Relaxed structures: Y2Rh3Si

One point defect at a time was put into Y2Rh3Si: Rh-on-Y antisite; Rh vacancy. The perfect cell has 36 atoms. Its lattice was held, and the atoms relaxed.

A neutral Rh-on-Y antisite in Y2Rh3Si (P63/mmc), 36-atom cell, relaxed in r2SCAN:
{"group": "R3", "cell": {"a": 9.588, "c": 23.34}, "sites": [["Rh", "3a", 0, 0, 0.3199], ["Rh", "9b", 0.0003, 0.8346, 0.4171], ["Rh", "9b", 0.0009, 0.8326, 0.7493], ["Rh", "9b", 0.0025, 0.5043, 0.5818], ["Rh", "9b", 0.165, 0.3337, 0.5833], ["Rh", "9b", 0.1654, 0.8297, 0.249], ["Rh", "9b", 0.1657, 0.1649, 0.0839], ["Si", "9b", 0.0021, 0.6712, 0.4987], ["Si", "9b", 0.0072, 0.6714, 0.6668], ["Y", "3a", 0, 0, 0.2023], ["Y", "3a", 0, 0, 0.5215], ["Y", "3a", 0, 0, 0.6486], ["Y", "3a", 0, 0, 0.8532], ["Y", "3a", 0, 0, 0.9811], ["Y", "9b", 0.0006, 0.3292, 0.145], ["Y", "9b", 0.028, 0.3608, 0.0162]]}

A neutral Rh-on-Y antisite in Y2Rh3Si (P63/mmc), 36-atom cell, relaxed in PBEsol:
{"group": "R3", "cell": {"a": 9.494, "c": 23.255}, "sites": [["Rh", "3a", 0, 0, 0.6522], ["Rh", "9b", 0.0004, 0.8352, 0.75], ["Rh", "9b", 0.0008, 0.8335, 0.0826], ["Rh", "9b", 0.001, 0.5023, 0.9155], ["Rh", "9b", 0.165, 0.3337, 0.9167], ["Rh", "9b", 0.1653, 0.1643, 0.4171], ["Rh", "9b", 0.1659, 0.8317, 0.5827], ["Si", "9b", 0.0017, 0.6708, 0.8322], ["Si", "9b", 0.0043, 0.6689, 0], ["Y", "3a", 0, 0, 0.1869], ["Y", "3a", 0, 0, 0.3136], ["Y", "3a", 0, 0, 0.5341], ["Y", "3a", 0, 0, 0.855], ["Y", "3a", 0, 0, 0.9811], ["Y", "9b", 0.0008, 0.3303, 0.4783], ["Y", "9b", 0.0242, 0.3569, 0.3506]]}

A neutral Rh vacancy in Y2Rh3Si (P63/mmc), 36-atom cell, relaxed in r2SCAN:
{"group": "C2", "cell": {"a": 16.516, "b": 9.588, "c": 9.549, "beta": 124.98}, "sites": [["Rh", "2a", 0, 0.0864, 0], ["Rh", "4c", 0.0812, 0.4835, 0.6624], ["Rh", "4c", 0.0822, 0.3367, 0.1691], ["Rh", "4c", 0.0828, 0.8378, 0.1669], ["Rh", "4c", 0.0839, 0.994, 0.6682], ["Rh", "4c", 0.1662, 0.7432, 0.8302], ["Rh", "4c", 0.1687, 0.5883, 0.3323], ["Rh", "4c", 0.2489, 0.3379, 0.5009], ["Rh", "4c", 0.2493, 0.9926, 0.9994], ["Si", "4c", 0.083, 0.9165, 0.9175], ["Si", "4c", 0.0861, 0.4292, 0.4146], ["Si", "4c", 0.2488, 0.4168, 0.2505], ["Y", "4c", 0.0626, 0.5832, 0.9345], ["Y", "4c", 0.065, 0.751, 0.4372], ["Y", "4c", 0.0981, 0.0894, 0.4015], ["Y", "4c", 0.1067, 0.2484, 0.9065], ["Y", "4c", 0.2283, 0.0825, 0.2738], ["Y", "4c", 0.2335, 0.2509, 0.7772]]}

A neutral Rh vacancy in Y2Rh3Si (P63/mmc), 36-atom cell, relaxed in PBEsol:
{"group": "C2", "cell": {"a": 16.444, "b": 9.494, "c": 9.494, "beta": 125.26}, "sites": [["Rh", "2a", 0, 0.0868, 0], ["Rh", "4c", 0.0818, 0.486, 0.6636], ["Rh", "4c", 0.082, 0.336, 0.1681], ["Rh", "4c", 0.0832, 0.8371, 0.1676], ["Rh", "4c", 0.0833, 0.9953, 0.6667], ["Rh", "4c", 0.1661, 0.7436, 0.8303], ["Rh", "4c", 0.1686, 0.5884, 0.3324], ["Rh", "4c", 0.2494, 0.3371, 0.5014], ["Rh", "4c", 0.2498, 0.9942, 0.0003], ["Si", "4c", 0.0832, 0.9163, 0.9175], ["Si", "4c", 0.0856, 0.4277, 0.4149], ["Si", "4c", 0.2489, 0.4164, 0.2501], ["Y", "4c", 0.0624, 0.5834, 0.9358], ["Y", "4c", 0.0643, 0.75, 0.4375], ["Y", "4c", 0.0993, 0.0882, 0.4007], ["Y", "4c", 0.1066, 0.2485, 0.9043], ["Y", "4c", 0.2279, 0.0829, 0.2735], ["Y", "4c", 0.2325, 0.2507, 0.7764]]}
